Relaxed structures: MnAlGe

In MnAlGe, a fraction x of the Ge atoms was replaced by Si. Every composition used one cell of 12 atoms with 4 of these sites, and the atoms and the lattice relaxed.

Mn4Al4SiGe3 (I4mm), spin-polarized, relaxed in r2SCAN:
{"group": "I4mm", "cell": {"a": 5.428, "c": 11.895}, "sites": [["Al", "2a", 0, 0, 0.3988], ["Al", "2a", 0, 0, 0.9054], ["Al", "4b", 0, 0.5, 0.0991], ["Ge", "2a", 0, 0, 0.608], ["Ge", "4b", 0, 0.5, 0.3899], ["Mn", "8c", 0.2495, 0.2495, 0.2486], ["Si", "2a", 0, 0, 0.1156]]}

Mn4Al4SiGe3 (I4mm), spin-polarized, relaxed in HSE06 (doubtful):
{"group": "I4mm", "cell": {"a": 5.675, "c": 12.057}, "sites": [["Al", "2a", 0, 0, 0.4018], ["Al", "2a", 0, 0, 0.9068], ["Al", "4b", 0, 0.5, 0.097], ["Ge", "2a", 0, 0, 0.609], ["Ge", "4b", 0, 0.5, 0.3899], ["Mn", "8c", 0.2488, 0.2488, 0.2487], ["Si", "2a", 0, 0, 0.1136]]}

Mn2Al2SiGe (Imma), spin-polarized, relaxed in r2SCAN:
{"group": "Imma", "cell": {"a": 5.401, "b": 5.402, "c": 11.833}, "sites": [["Al", "4e", 0, 0.25, 0.3438], ["Al", "4e", 0, 0.25, 0.8502], ["Ge", "4e", 0, 0.25, 0.641], ["Mn", "8f", 0.2491, 0, 0], ["Si", "4e", 0, 0.25, 0.1335]]}

Mn2Al2SiGe (Imma), spin-polarized, relaxed in HSE06 (doubtful):
{"group": "Imma", "cell": {"a": 5.636, "b": 5.641, "c": 11.99}, "sites": [["Al", "4e", 0, 0.25, 0.407], ["Al", "4e", 0, 0.25, 0.9022], ["Ge", "4e", 0, 0.25, 0.1097], ["Mn", "8g", 0.25, 0.0025, 0.75], ["Si", "4e", 0, 0.25, 0.6141]]}

Mn4Al4Si3Ge (I4mm), spin-polarized, relaxed in r2SCAN:
{"group": "I4mm", "cell": {"a": 5.373, "c": 11.769}, "sites": [["Al", "2a", 0, 0, 0.0932], ["Al", "2a", 0, 0, 0.5992], ["Al", "4b", 0, 0.5, 0.4049], ["Ge", "2a", 0, 0, 0.3898], ["Mn", "8c", 0.2495, 0.2495, 0.7486], ["Si", "2a", 0, 0, 0.8825], ["Si", "4b", 0, 0.5, 0.1155]]}

Mn4Al4Si3Ge (I4mm), spin-polarized, relaxed in HSE06 (doubtful):
{"group": "I4mm", "cell": {"a": 5.597, "c": 11.936}, "sites": [["Al", "2a", 0, 0, 0.0926], ["Al", "2a", 0, 0, 0.5972], ["Al", "4b", 0, 0.5, 0.4064], ["Ge", "2a", 0, 0, 0.3897], ["Mn", "8c", 0.2487, 0.2487, 0.7487], ["Si", "2a", 0, 0, 0.8854], ["Si", "4b", 0, 0.5, 0.1136]]}
